Relaxed structures: InI2

Films of InI2 with (001) faces were cut to different thicknesses. Each has the bulk's composition, and bare surfaces. The in-plane lattice was held at the bulk's, and all atoms relaxed.

InI2 (Pnna), relaxed in HSE06:
{"group": "Pnna", "cell": {"a": 8.59, "b": 11.34, "c": 11.574}, "sites": [["I", "8e", 0.0067, 0.5416, 0.8142], ["I", "8e", 0.1633, 0.6909, 0.4495], ["In", "4c", 0.25, 0, 0.1801], ["In", "4d", 0.1362, 0.25, 0.75]]}

InI2 (Pnna), relaxed in PBEsol:
{"group": "Pnna", "cell": {"a": 8.309, "b": 10.765, "c": 11.036}, "sites": [["I", "8e", 0.013, 0.5481, 0.8182], ["I", "8e", 0.1527, 0.6992, 0.459], ["In", "4c", 0.25, 0, 0.1756], ["In", "4d", 0.1572, 0.25, 0.75]]}

InI2 (Pnna), relaxed in r2SCAN:
{"group": "Pnna", "cell": {"a": 8.521, "b": 11.11, "c": 11.365}, "sites": [["I", "8e", 0.0084, 0.5458, 0.8157], ["I", "8e", 0.1582, 0.6937, 0.4546], ["In", "4c", 0.25, 0, 0.1782], ["In", "4d", 0.1466, 0.25, 0.75]]}

The (001) surface of InI2 (Pnna), 5.5 Å film, relaxed in HSE06:
12
Lattice="8.5885 0 0 0 11.3423 0 0 0 17.601" pbc="T T F"
I 7.135 2.135 6.609
I 5.748 9.207 6.609
I 4.223 5.214 7.895
I 0.072 6.128 7.895
In 6.441 0 8.175
In 0.987 2.836 8.8
In 3.307 8.507 8.8
In 6.441 5.671 9.426
I 4.223 0.457 9.706
I 0.072 10.885 9.706
I 7.135 3.536 10.992
I 5.748 7.807 10.992

The (001) surface of InI2 (Pnna), 5.5 Å film, relaxed in PBEsol:
12
Lattice="8.3099 0 0 0 10.7663 0 0 0 17.601" pbc="T T F"
I 6.972 2.117 6.643
I 5.493 8.649 6.643
I 4.007 4.86 7.899
I 0.148 5.907 7.899
In 6.232 0 8.205
In 1.074 2.692 8.8
In 3.081 8.075 8.8
In 6.232 5.383 9.396
I 4.007 0.524 9.702
I 0.148 10.243 9.702
I 6.972 3.266 10.958
I 5.493 7.501 10.958

The (001) surface of InI2 (Pnna), 5.5 Å film, relaxed in r2SCAN:
12
Lattice="8.5197 0 0 0 11.1095 0 0 0 17.601" pbc="T T F"
I 7.118 2.123 6.613
I 5.661 8.986 6.613
I 4.164 5.053 7.888
I 0.095 6.057 7.888
In 6.39 0 8.197
In 1.015 2.777 8.8
In 3.244 8.332 8.8
In 6.39 5.555 9.404
I 4.164 0.502 9.713
I 0.095 10.608 9.713
I 7.118 3.432 10.988
I 5.661 7.678 10.988

The (001) surface of InI2 (Pnna), 11.0 Å film, relaxed in HSE06:
24
Lattice="8.5885 0 0 0 11.3423 0 0 0 23.1223" pbc="T T F"
I 7.191 2.171 6.401
I 5.692 9.172 6.401
I 4.221 5.218 7.824
I 0.073 6.125 7.824
In 6.441 0 7.872
In 1.053 2.824 8.741
In 3.241 8.519 8.741
In 6.441 5.671 9.344
I 4.233 0.496 9.42
I 0.061 10.846 9.42
I 7.137 3.534 10.922
I 5.746 7.808 10.922
I 2.843 3.534 12.2
I 1.452 7.808 12.2
I 8.527 0.496 13.702
I 4.355 10.846 13.702
In 2.147 5.671 13.778
In 5.348 2.824 14.382
In 7.535 8.519 14.382
In 2.147 0 15.25
I 8.515 5.218 15.298
I 4.367 6.125 15.298
I 2.897 2.171 16.722
I 1.398 9.172 16.722

The (001) surface of InI2 (Pnna), 11.0 Å film, relaxed in PBEsol:
24
Lattice="8.3099 0 0 0 10.7663 0 0 0 23.1223" pbc="T T F"
I 7.02 2.177 6.6
I 5.445 8.589 6.6
In 6.232 0 8.028
I 4.008 4.854 7.974
I 0.147 5.912 7.974
In 1.169 2.707 8.907
In 2.986 8.059 8.907
In 6.232 5.383 9.467
I 4.029 0.542 9.57
I 0.126 10.225 9.57
I 6.995 3.282 11.064
I 5.47 7.484 11.064
I 2.84 3.282 12.058
I 1.315 7.484 12.058
I 8.184 0.542 13.553
I 4.281 10.225 13.553
In 2.077 5.383 13.655
In 5.324 2.707 14.215
In 7.141 8.059 14.215
In 2.077 0 15.095
I 8.163 4.854 15.149
I 4.302 5.912 15.149
I 2.865 2.177 16.523
I 1.29 8.589 16.523

The (001) surface of InI2 (Pnna), 11.0 Å film, relaxed in r2SCAN:
24
Lattice="8.5197 0 0 0 11.1095 0 0 0 23.1223" pbc="T T F"
I 7.159 2.172 6.462
I 5.62 8.938 6.462
In 6.39 0 7.934
I 4.163 5.043 7.891
I 0.097 6.066 7.891
In 1.094 2.772 8.798
In 3.166 8.338 8.798
In 6.39 5.555 9.395
I 4.183 0.529 9.487
I 0.077 10.58 9.487
I 7.142 3.439 10.995
I 5.637 7.67 10.995
I 2.882 3.439 12.128
I 1.377 7.67 12.128
I 8.443 0.529 13.635
I 4.336 10.58 13.635
In 2.13 5.555 13.727
In 5.354 2.772 14.324
In 7.425 8.338 14.324
In 2.13 0 15.188
I 8.423 5.043 15.231
I 4.357 6.066 15.231
I 2.899 2.172 16.66
I 1.36 8.938 16.66

The (001) surface of InI2 (Pnna), 16.6 Å film, relaxed in HSE06:
36
Lattice="8.5885 0 0 0 11.3423 0 0 0 28.6437" pbc="T T F"
I 7.18 2.175 6.299
I 5.703 9.168 6.299
I 4.222 5.215 7.721
I 0.072 6.128 7.721
In 6.441 0 7.768
In 1.067 2.825 8.631
In 3.227 8.517 8.631
In 6.441 5.671 9.241
I 4.234 0.488 9.32
I 0.061 10.854 9.32
I 7.15 3.536 10.816
I 5.733 7.806 10.816
I 2.882 3.505 12.019
I 1.412 7.837 12.019
In 2.147 5.671 13.519
I 8.526 0.474 13.583
I 4.357 10.869 13.583
In 5.439 2.836 14.322
In 7.444 8.507 14.322
In 2.147 0 15.124
I 8.526 5.198 15.061
I 4.357 6.145 15.061
I 2.882 2.166 16.625
I 1.412 9.176 16.625
I 7.15 2.135 17.828
I 5.733 9.207 17.828
I 4.234 5.183 19.324
I 0.061 6.159 19.324
In 6.441 0 19.403
In 1.067 2.846 20.013
In 3.227 8.496 20.013
I 4.222 0.456 20.922
In 6.441 5.671 20.875
I 0.072 10.886 20.922
I 7.18 3.496 22.344
I 5.703 7.846 22.344

The (001) surface of InI2 (Pnna), 16.6 Å film, relaxed in PBEsol:
36
Lattice="8.3099 0 0 0 10.7663 0 0 0 28.6437" pbc="T T F"
I 7.015 2.18 6.595
I 5.45 8.586 6.595
In 6.232 0 8.016
I 4.014 4.849 7.988
I 0.141 5.918 7.988
In 1.179 2.711 8.908
In 2.976 8.055 8.908
In 6.232 5.383 9.488
I 4.031 0.531 9.568
I 0.124 10.235 9.568
I 7.009 3.281 11.078
I 5.456 7.485 11.078
I 2.88 3.242 12.028
I 1.275 7.524 12.028
In 2.077 5.383 13.524
I 8.193 0.526 13.563
I 4.272 10.24 13.563
In 5.439 2.692 14.322
In 7.026 8.075 14.322
In 2.077 0 15.12
I 8.193 4.857 15.08
I 4.272 5.909 15.08
I 2.88 2.141 16.616
I 1.275 8.625 16.616
I 7.009 2.102 17.566
I 5.456 8.664 17.566
I 4.031 4.852 19.076
I 0.124 5.914 19.076
In 6.232 0 19.156
In 1.179 2.672 19.736
In 2.976 8.094 19.736
In 6.232 5.383 20.628
I 4.014 0.534 20.656
I 0.141 10.232 20.656
I 7.015 3.203 22.049
I 5.45 7.563 22.049

The (001) surface of InI2 (Pnna), 16.6 Å film, relaxed in r2SCAN:
36
Lattice="8.5197 0 0 0 11.1095 0 0 0 28.6437" pbc="T T F"
I 7.15 2.175 6.379
I 5.629 8.935 6.379
In 6.39 0 7.848
I 4.166 5.041 7.816
I 0.094 6.068 7.816
In 1.106 2.775 8.716
In 3.153 8.335 8.716
In 6.39 5.555 9.324
I 4.185 0.518 9.408
I 0.075 10.592 9.408
I 7.151 3.438 10.919
I 5.628 7.671 10.919
I 2.909 3.405 12.003
I 1.351 7.705 12.003
In 2.13 5.555 13.519
I 8.444 0.516 13.574
I 4.336 10.594 13.574
In 5.465 2.777 14.322
In 7.315 8.332 14.322
In 2.13 0 15.125
I 8.444 5.039 15.07
I 4.336 6.07 15.07
I 2.909 2.15 16.641
I 1.351 8.959 16.641
I 7.151 2.117 17.724
I 5.628 8.993 17.724
I 4.185 5.037 19.235
I 0.075 6.073 19.235
In 6.39 0 19.32
In 1.106 2.78 19.928
In 3.153 8.329 19.928
I 4.166 0.513 20.828
In 6.39 5.555 20.796
I 0.094 10.596 20.828
I 7.15 3.38 22.265
I 5.629 7.73 22.265
